Orthorhombic Be3MgO4 from first principles

Be3MgO4 was modelled from Be3ZnO4 (Amm2; itself made from BeO by substitution) by replacing Zn by Cu, then replacing Cu by Mg.

How was it computed?
PBE: plane-wave DFT (VASP), gave the structure
HSEsol: hybrid DFT (our DFT code), at the PBE geometry
MACE-MPA-0: machine-learned potential, relaxed for itself
r2SCAN+rVV10: meta-GGA DFT (our DFT code), at the PBE geometry

Computing times, on virtual CPUs of a shared Intel Xeon (Granite Rapids) server
Method | k-points | One run
PBE (VASP) | 13×7×7 | not given
r2SCAN+rVV10 (our DFT code) | 13×7×7 | 31 s on 1 CPU
HSEsol (our DFT code) | 7×4×4 | 2.2 min on 1 CPU
MACE-MPA-0 | n/a | under 1 s on 1 CPU
One run is the wall time to compute the 8-atom cell from scratch, at fixed geometry with those k-points, plus any analysis of its bands, orbitals and charges, which differs between methods.

In PBE, the valence edge lies off the points of symmetry and was only roughly located, which at times puts the hole mass 10% or more off.

Where are the atoms?
The crystal is orthorhombic (Amm2). Its primitive cell in POSCAR format:
Be3MgO4
1.0
2.8305 0 0
0 3.3774 3.5871
0 -3.3774 3.5871
Be O Mg
3 4 1
Direct
0 0.3304 0.6696
0.5 0.8197 0.8197
0 0.6696 0.3304
0 0.3468 0.3468
0.5 0.1783 0.7839
0.5 0.7839 0.1783
0 0.6924 0.6924
0.5 0.1789 0.1789

Mg has 4 O at 1.86 to 1.95 Å; Be has 4 O at 1.59 to 1.79 Å.

What does the calculation predict?
Band gap (eV): PBE gives 5.26, HSEsol gives 6.83, r2SCAN+rVV10 gives 5.89
Formation energy (eV/atom): PBE gives −2.614
Volume per atom (Å³): PBE gives 8.57, MACE-MPA-0 gives 8.59
Bulk modulus (GPa): MACE-MPA-0 gives 156
Harmonic-mean electron mass (m_e): PBE gives 0.486
Harmonic-mean hole mass (m_e): PBE gives 1.31

In PBE the gap is nearly direct; the valence edge is mainly O p; the conduction edge is mainly O s and Be s.

What is known of its stability?
At 0 K, MACE-MPA-0 finds no imaginary vibration in a supercell of 64 atoms.